Monoclinic KZrSe2F from first principles

The starting structure is a calculated one from the Alexandria database (agm005001340).

The geometry is from r2SCAN (our DFT code, 500 eV cutoff) under symmetry constraints. Values from the hybrid HSE06 (our DFT code), PBEsol (our DFT code) and the machine-learned potential SevenNet-l3i5+D3(BJ) follow a separate relaxation.

Computing times, on virtual CPUs of a shared AMD EPYC server
Method | k-points | One run
r2SCAN (our DFT code) | 4×7×3 | 73 s on 1 CPU
r2SCAN (VASP) | 4×7×3 | not given
PBEsol (our DFT code) | 4×7×3 | 46 s on 1 CPU
r2SCAN+SOC (our DFT code) | 4×7×3 | 67 s on 2 CPUs
HSE06 (our DFT code) | 4×7×3 | 59 s on 4 CPUs
HISS (our DFT code) | 2×4×2 | 82 s on 1 CPU
SevenNet-l3i5+D3(BJ) | n/a | under 1 s on 1 CPU
One run is the wall time to compute the 10-atom cell from scratch, at fixed geometry with those k-points, plus any analysis of its bands, orbitals and charges, which differs between methods. Semilocal runs correct the energies, forces and stresses of HISS (our DFT code) for a coarse k-mesh, and a single run's time leaves them out.

The crystal is monoclinic (P21/m). Its primitive cell in POSCAR format:
KZrSe2F
1.0
7.651 0 -0.0327
0 3.8859 0
-2.7913 0 8.5783
F K Se Zr
2 2 4 2
Direct
0.0483 0.75 0.7525
0.9517 0.25 0.2475
0.1885 0.75 0.2995
0.8115 0.25 0.7005
0.6551 0.75 0.3725
0.3449 0.25 0.6275
0.696 0.75 0.969
0.304 0.25 0.031
0.3234 0.75 0.8194
0.6766 0.25 0.1806

Zr has 1 F at 2.00 and 5 Se at 2.64 to 2.76 Å.

At 0 K, PBEsol finds no imaginary vibration at the zone centre.

Property | r2SCAN | HSE06 | PBEsol | SevenNet-l3i5+D3(BJ)
Band gap (eV) | 1.52 | 1.90 | 1.02 | n/a
Formation energy (eV/atom) | −2.253 | −2.175 | −1.991 | −1.989
Volume per atom (Å³) | 25.47 | 25.89 | 24.76 | 24.84
Bulk modulus (GPa) | n/a | n/a | 27 | 23
Shear modulus (GPa) | n/a | n/a | 14 | 12
Debye temperature from elasticity (K) | n/a | n/a | 210 | 195
Highest TO phonon at Γ (cm⁻¹) | n/a | n/a | 489 | 526

In r2SCAN the gap is nearly direct; the valence edge is mainly Se p; the conduction edge is mainly Zr d.